Relaxed structures: AuCu5Sn6

In AuCu5Sn6, one Sn atom in 12 was replaced by As or In. All runs used one cell of 24 atoms, in which the atoms and the lattice relaxed.

AuCu5Sn6 (R-3), relaxed in HSE06:
{"group": "R-3", "cell": {"a": 7.268, "c": 15.422}, "sites": [["Au", "3a", 0, 0, 0], ["Cu", "3b", 0, 0, 0.5], ["Cu", "6c", 0, 0, 0.1701], ["Cu", "6c", 0, 0, 0.3338], ["Sn", "18f", 0.0002, 0.3422, 0.085]]}

As substituting for Sn in AuCu5Sn6 (R-3), 1 in 12, relaxed in r2SCAN:
24
Lattice="3.6017 6.2433 0.0042 7.2106 -0.0042 0.0028 3.6001 2.0752 -10.1855" pbc="T T T"
Sn 6.032 2.073 -8.891
Sn 9.587 4.247 -8.897
Sn 5.985 6.146 -8.903
Cu 7.211 4.145 -7.7
Cu 3.602 2.071 -7.585
Cu 10.81 6.242 -7.641
Sn 8.444 2.015 -6.409
Sn 4.732 4.159 -6.396
Sn 8.443 6.295 -6.381
Cu 3.599 2.061 -5.077
Au 7.208 4.154 -5.078
Cu 10.807 6.236 -5.09
Sn 5.982 2.033 -3.767
Sn 9.699 4.109 -3.765
Sn 5.93 6.297 -3.754
Cu 10.719 6.232 -2.578
Cu 3.643 1.993 -2.517
Cu 7.271 4.279 -2.459
Sn 8.44 2.156 -1.303
Sn 4.844 4.098 -1.312
As 8.318 6.257 -1.312
Cu 3.649 1.991 -0.032
Cu 7.248 4.25 -0.005
Au 10.752 6.242 -0.009

As substituting for Sn in AuCu5Sn6 (R-3), 1 in 12, relaxed in PBEsol:
24
Lattice="3.5828 6.2131 0.0034 7.1726 -0.0041 0.0015 3.5831 2.0654 -10.1155" pbc="T T T"
Sn 6.001 2.063 -8.839
Sn 9.537 4.227 -8.84
Sn 5.956 6.114 -8.842
Cu 7.175 4.122 -7.646
Cu 10.755 6.213 -7.591
Cu 3.584 2.061 -7.536
Sn 8.401 2.006 -6.365
Sn 4.708 4.138 -6.35
Sn 8.399 6.265 -6.338
Cu 10.751 6.207 -5.058
Cu 3.582 2.052 -5.041
Au 7.172 4.134 -5.045
Sn 5.952 2.024 -3.739
Sn 9.647 4.094 -3.739
Sn 5.904 6.266 -3.73
Cu 10.668 6.203 -2.564
Cu 3.624 1.986 -2.5
Cu 7.233 4.256 -2.445
Sn 8.394 2.143 -1.293
Sn 4.82 4.079 -1.299
As 8.277 6.225 -1.3
Cu 3.629 1.982 -0.033
Cu 7.212 4.23 -0.006
Au 10.684 6.21 -0.013

As substituting for Sn in AuCu5Sn6 (R-3), 1 in 12, relaxed in HSE06:
24
Lattice="3.6088 6.2699 0.0042 7.2273 -0.0056 0.0013 3.6102 2.0823 -10.2558" pbc="T T T"
Sn 6.032 2.079 -8.97
Sn 9.62 4.268 -8.971
Sn 6.009 6.167 -8.974
Cu 7.23 4.156 -7.751
Cu 10.836 6.27 -7.695
Cu 3.611 2.077 -7.642
Sn 8.46 2.028 -6.449
Sn 4.748 4.177 -6.432
Sn 8.459 6.313 -6.415
Cu 3.61 2.064 -5.115
Au 7.226 4.171 -5.116
Cu 10.835 6.263 -5.123
Sn 6.006 2.054 -3.794
Sn 9.72 4.116 -3.803
Sn 5.945 6.315 -3.779
Cu 10.725 6.254 -2.593
Cu 3.656 1.993 -2.533
Cu 7.293 4.299 -2.481
Sn 8.453 2.157 -1.303
Sn 4.846 4.124 -1.315
As 8.346 6.283 -1.302
Au 7.15 -0.002 -0.015
Cu 3.664 1.992 -0.034
Cu 7.271 4.278 -0.013

In substituting for Sn in AuCu5Sn6 (R-3), 1 in 12, relaxed in r2SCAN:
24
Lattice="3.6117 6.2565 -0.0023 7.2361 -0.0073 -0.002 3.6188 2.0852 -10.217" pbc="T T T"
Cu 10.843 6.238 -10.21
Sn 6.114 2.08 -8.915
Sn 9.603 4.211 -8.918
Sn 5.981 6.207 -8.914
Cu 7.23 4.179 -7.721
Cu 10.844 6.241 -7.666
Cu 3.626 2.082 -7.61
Sn 8.478 2.019 -6.427
Sn 4.752 4.17 -6.42
Sn 8.474 6.315 -6.415
Cu 3.612 2.092 -5.098
Au 7.23 4.157 -5.11
Cu 10.858 6.248 -5.12
Sn 5.987 2.007 -3.791
Sn 9.706 4.175 -3.789
Sn 6.007 6.311 -3.792
Cu 3.612 2.098 -2.557
Cu 10.87 6.252 -2.616
Cu 7.224 4.152 -2.503
Sn 8.478 2.142 -1.314
Sn 4.857 4.112 -1.311
In 8.369 6.254 -1.316
Au 0.006 0.001 -0.004
Cu 3.604 2.1 -0.009

In substituting for Sn in AuCu5Sn6 (R-3), 1 in 12, relaxed in PBEsol:
24
Lattice="3.5928 6.2243 -0.0019 7.1985 -0.0075 -0.0005 3.5978 2.0749 -10.1495" pbc="T T T"
Cu 10.786 6.208 -10.142
Sn 6.08 2.07 -8.858
Sn 9.551 4.191 -8.859
Sn 5.949 6.173 -8.856
Cu 7.19 4.157 -7.667
Cu 3.606 2.072 -7.561
Cu 10.785 6.21 -7.615
Sn 8.433 2.008 -6.383
Sn 4.725 4.149 -6.377
Sn 8.428 6.283 -6.369
Cu 3.592 2.082 -5.063
Au 7.192 4.135 -5.077
Cu 10.8 6.217 -5.084
Sn 5.956 1.998 -3.765
Sn 9.655 4.154 -3.764
Sn 5.973 6.279 -3.767
Cu 10.811 6.22 -2.594
Cu 3.593 2.085 -2.539
Cu 7.187 4.133 -2.488
Sn 8.432 2.131 -1.303
Sn 4.832 4.091 -1.301
In 8.326 6.222 -1.304
Au 0.006 0 -0.003
Cu 3.587 2.088 -0.009

In substituting for Sn in AuCu5Sn6 (R-3), 1 in 12, relaxed in HSE06:
24
Lattice="3.6189 6.2673 -0.0042 7.2666 -0.0166 -0.0023 3.6317 2.0884 -10.3023" pbc="T T T"
Cu 10.881 6.24 -10.297
Sn 6.129 2.075 -8.993
Sn 9.64 4.199 -9
Sn 5.997 6.221 -8.995
Cu 7.255 4.185 -7.782
Cu 3.64 2.084 -7.677
Cu 10.879 6.242 -7.732
Sn 8.508 2.025 -6.481
Sn 4.777 4.181 -6.47
Sn 8.502 6.319 -6.458
Au 7.256 4.159 -5.155
Cu 10.898 6.251 -5.162
Cu 3.62 2.097 -5.143
Sn 6.008 2.008 -3.835
Sn 9.731 4.173 -3.828
Sn 6.028 6.311 -3.831
Cu 3.624 2.101 -2.58
Cu 10.91 6.256 -2.634
Cu 7.247 4.15 -2.532
Sn 8.511 2.133 -1.318
Sn 4.871 4.125 -1.317
In 8.407 6.263 -1.324
Cu 3.616 2.102 -0.006
Au 3.629 6.267 -0.005
